Relaxed structures: BaSn2O3

Hydrostatic pressure was applied to BaSn2O3. The atoms and the lattice relaxed at each pressure.

BaSn2O3 (C2/c), relaxed in HSE06 (VASP):
{"group": "C2/c", "cell": {"a": 5.716, "b": 10.846, "c": 8.136, "beta": 90.77}, "sites": [["Ba", "4e", 0, 0.0114, 0.75], ["O", "4e", 0, 0.3712, 0.25], ["O", "8f", 0.1339, 0.1421, 0.0182], ["Sn", "8f", 0.0083, 0.3239, 0.0067]]}

BaSn2O3 (C2/c), relaxed in PBEsol (VASP):
{"group": "C2/c", "cell": {"a": 5.621, "b": 10.761, "c": 8.039, "beta": 91.46}, "sites": [["Ba", "4e", 0, 0.0135, 0.75], ["O", "4e", 0, 0.3802, 0.25], ["O", "8f", 0.1318, 0.1411, 0.022], ["Sn", "8f", 0.0026, 0.3253, 0.0035]]}

BaSn2O3 (C2/c), at 0.5 GPa, relaxed in HSE06 (VASP):
{"group": "C2/c", "cell": {"a": 5.688, "b": 10.807, "c": 8.103, "beta": 91.02}, "sites": [["Ba", "4e", 0, 0.0112, 0.75], ["O", "4e", 0, 0.3721, 0.25], ["O", "8f", 0.1337, 0.142, 0.0185], ["Sn", "8f", 0.0071, 0.3242, 0.0059]]}

BaSn2O3 (C2/c), at 0.5 GPa, relaxed in PBEsol (VASP):
{"group": "C2/c", "cell": {"a": 5.599, "b": 10.725, "c": 8.009, "beta": 91.61}, "sites": [["Ba", "4e", 0, 0.0136, 0.75], ["O", "4e", 0, 0.3811, 0.25], ["O", "8f", 0.1316, 0.1412, 0.0224], ["Sn", "8f", 0.0017, 0.3257, 0.0027]]}

BaSn2O3 (C2/c), at 0.5 GPa, relaxed in r2SCAN (VASP):
{"group": "C2/c", "cell": {"a": 5.664, "b": 10.793, "c": 8.109, "beta": 91.12}, "sites": [["Ba", "4e", 0, 0.0126, 0.75], ["O", "4e", 0, 0.3736, 0.25], ["O", "8f", 0.1339, 0.1417, 0.0199], ["Sn", "8f", 0.0044, 0.3243, 0.0051]]}

BaSn2O3 (C2/c), at 1 GPa, relaxed in HSE06 (VASP):
{"group": "C2/c", "cell": {"a": 5.663, "b": 10.776, "c": 8.072, "beta": 91.21}, "sites": [["Ba", "4e", 0, 0.0112, 0.75], ["O", "4e", 0, 0.373, 0.25], ["O", "8f", 0.1336, 0.1421, 0.0188], ["Sn", "8f", 0.0061, 0.3245, 0.0051]]}

BaSn2O3 (C2/c), at 1 GPa, relaxed in PBEsol (VASP):
{"group": "C2/c", "cell": {"a": 5.577, "b": 10.701, "c": 7.972, "beta": 91.78}, "sites": [["Ba", "4e", 0, 0.0139, 0.75], ["O", "4e", 0, 0.3822, 0.25], ["O", "8f", 0.1315, 0.1414, 0.0231], ["Sn", "8f", 0.0007, 0.3259, 0.0017]]}

BaSn2O3 (C2/c), at 1 GPa, relaxed in r2SCAN (VASP):
{"group": "C2/c", "cell": {"a": 5.642, "b": 10.762, "c": 8.079, "beta": 91.28}, "sites": [["Ba", "4e", 0, 0.0127, 0.75], ["O", "4e", 0, 0.3745, 0.25], ["O", "8f", 0.1338, 0.1418, 0.0203], ["Sn", "8f", 0.0035, 0.3245, 0.0044]]}

BaSn2O3 (C2/c), at 2 GPa, relaxed in HSE06 (VASP):
{"group": "C2/c", "cell": {"a": 5.618, "b": 10.717, "c": 8.014, "beta": 91.56}, "sites": [["Ba", "4e", 0, 0.0113, 0.75], ["O", "4e", 0, 0.3748, 0.25], ["O", "8f", 0.1334, 0.1422, 0.0196], ["Sn", "8f", 0.0042, 0.3251, 0.0037]]}

BaSn2O3 (C2/c), at 2 GPa, relaxed in PBEsol (VASP):
{"group": "C2/c", "cell": {"a": 5.54, "b": 10.641, "c": 7.912, "beta": 92.0}, "sites": [["Ba", "4e", 0, 0.0145, 0.75], ["O", "4e", 0, 0.384, 0.25], ["O", "8f", 0.1314, 0.1415, 0.0242], ["Sn", "8f", 0.0008, 0.3265, 0.4998]]}
